Relaxed structures: Sc3GaAl2N6

In Sc3GaAl2N6, every Ga atom was replaced by Y or In. Each began in the structure of Sc3GaAl2N6, and the atoms and the lattice relaxed within its symmetry.

Sc3GaAl2N6 (P-3m1), relaxed in PBEsol:
{"group": "P-3m1", "cell": {"a": 3.056, "c": 14.712}, "sites": [["Al", "2d", "1/3", "2/3", 0.6658], ["Ga", "1a", 0, 0, 0], ["N", "2c", 0, 0, 0.2574], ["N", "2d", "1/3", "2/3", 0.411], ["N", "2d", "1/3", "2/3", 0.9191], ["Sc", "1b", 0, 0, 0.5], ["Sc", "2d", "1/3", "2/3", 0.1683]]}

Sc3YAl2N6 (P-3m1), relaxed in PBEsol:
{"group": "P-3m1", "cell": {"a": 3.125, "c": 15.202}, "sites": [["Al", "2d", "1/3", "2/3", 0.6591], ["N", "2c", 0, 0, 0.2671], ["N", "2d", "1/3", "2/3", 0.415], ["N", "2d", "1/3", "2/3", 0.903], ["Sc", "1b", 0, 0, 0.5], ["Sc", "2d", "1/3", "2/3", 0.1823], ["Y", "1a", 0, 0, 0]]}

Sc3InAl2N6 (P-3m1), relaxed in PBEsol:
{"group": "P-3m1", "cell": {"a": 3.105, "c": 15.015}, "sites": [["Al", "2d", "1/3", "2/3", 0.6615], ["In", "1a", 0, 0, 0], ["N", "2c", 0, 0, 0.2635], ["N", "2d", "1/3", "2/3", 0.4136], ["N", "2d", "1/3", "2/3", 0.9069], ["Sc", "1b", 0, 0, 0.5], ["Sc", "2d", "1/3", "2/3", 0.177]]}

Sc3InAl2N6 (P-3m1), held on the lattice of Sc3GaAl2N6, relaxed in r2SCAN:
{"group": "P-3m1", "cell": {"a": 3.062, "c": 14.785}, "sites": [["Al", "2d", "1/3", "2/3", 0.6613], ["In", "1a", 0, 0, 0], ["N", "2c", 0, 0, 0.2644], ["N", "2d", "1/3", "2/3", 0.413], ["N", "2d", "1/3", "2/3", 0.9073], ["Sc", "1b", 0, 0, 0.5], ["Sc", "2d", "1/3", "2/3", 0.1774]]}

Sc3InAl2N6 (P-3m1), held on the lattice of Sc3GaAl2N6, relaxed in PBEsol:
{"group": "P-3m1", "cell": {"a": 3.056, "c": 14.712}, "sites": [["Al", "2d", "1/3", "2/3", 0.6613], ["In", "1a", 0, 0, 0], ["N", "2c", 0, 0, 0.2641], ["N", "2d", "1/3", "2/3", 0.4134], ["N", "2d", "1/3", "2/3", 0.9067], ["Sc", "1b", 0, 0, 0.5], ["Sc", "2d", "1/3", "2/3", 0.1774]]}
